Relaxed structures: NbRh

In NbRh, a fraction x of the Rh atoms was replaced by Co. Every composition used one cell of 8 atoms with 4 of these sites, and the atoms and the lattice relaxed.

NbRh (Pmma), relaxed in r2SCAN+rVV10:
{"group": "Pmma", "cell": {"a": 4.548, "b": 2.809, "c": 4.879}, "sites": [["Nb", "2f", 0.25, 0.5, 0.1984], ["Rh", "2e", 0.25, 0, 0.688]]}

Nb4CoRh3 (Fmm2), unstable to distortion according to a learned potential, relaxed in PBEsol:
{"group": "Fmm2", "cell": {"a": 5.564, "b": 8.963, "c": 9.638}, "sites": [["Co", "4a", 0, 0, 0.4706], ["Nb", "8b", 0.25, 0.25, 0.0248], ["Nb", "8d", 0.2498, 0, 0.223], ["Rh", "4a", 0, 0, 0.9683], ["Rh", "8c", 0, 0.2471, 0.2828]]}

Nb4CoRh3 (Fmm2), unstable to distortion according to a learned potential, relaxed in r2SCAN+rVV10:
{"group": "Fmm2", "cell": {"a": 5.566, "b": 9.042, "c": 9.665}, "sites": [["Co", "4a", 0, 0, 0.471], ["Nb", "8b", 0.25, 0.25, 0.023], ["Nb", "8d", 0.2498, 0, 0.2249], ["Rh", "4a", 0, 0, 0.969], ["Rh", "8c", 0, 0.2469, 0.282]]}

Nb2CoRh (C2/m), unstable to distortion according to a learned potential, relaxed in PBEsol:
{"group": "C2/m", "cell": {"a": 8.911, "b": 5.509, "c": 6.495, "beta": 132.87}, "sites": [["Co", "4i", 0.2182, 0.5, 0.6886], ["Nb", "8j", 0.0257, 0.2511, 0.7965], ["Rh", "4i", 0.2231, 0, 0.6858]]}

Nb2CoRh (C2/m), unstable to distortion according to a learned potential, relaxed in r2SCAN+rVV10:
{"group": "C2/m", "cell": {"a": 8.987, "b": 5.506, "c": 6.536, "beta": 133.05}, "sites": [["Co", "4i", 0.2174, 0.5, 0.6884], ["Nb", "8j", 0.0237, 0.2511, 0.7932], ["Rh", "4i", 0.2234, 0, 0.6871]]}

Nb4Co3Rh (Fmm2), unstable to distortion according to a learned potential, relaxed in PBEsol:
{"group": "Fmm2", "cell": {"a": 5.478, "b": 8.803, "c": 9.399}, "sites": [["Co", "4a", 0, 0, 0.5322], ["Co", "8c", 0, 0.2473, 0.7195], ["Nb", "8b", 0.25, 0.25, 0.4791], ["Nb", "8d", 0.2483, 0, 0.7697], ["Rh", "4a", 0, 0, 0.0311]]}

Nb4Co3Rh (Fmm2), unstable to distortion according to a learned potential, relaxed in r2SCAN+rVV10:
{"group": "Fmm2", "cell": {"a": 5.475, "b": 8.853, "c": 9.452}, "sites": [["Co", "4a", 0, 0, 0.5329], ["Co", "8c", 0, 0.2472, 0.719], ["Nb", "8b", 0.25, 0.25, 0.4802], ["Nb", "8d", 0.2483, 0, 0.7688], ["Rh", "4a", 0, 0, 0.0311]]}

NbCo (Pmma), relaxed in r2SCAN:
{"group": "Pmma", "cell": {"a": 4.344, "b": 2.73, "c": 4.693}, "sites": [["Co", "2f", 0.25, 0.5, 0.6853], ["Nb", "2e", 0.25, 0, 0.2169]]}

NbCo (Pmma), relaxed in PBEsol:
{"group": "Pmma", "cell": {"a": 4.323, "b": 2.725, "c": 4.639}, "sites": [["Co", "2f", 0.25, 0.5, 0.6877], ["Nb", "2e", 0.25, 0, 0.2154]]}

NbCo (Pmma), relaxed in r2SCAN+rVV10:
{"group": "Pmma", "cell": {"a": 4.336, "b": 2.722, "c": 4.676}, "sites": [["Co", "2f", 0.25, 0.5, 0.6856], ["Nb", "2e", 0.25, 0, 0.2163]]}
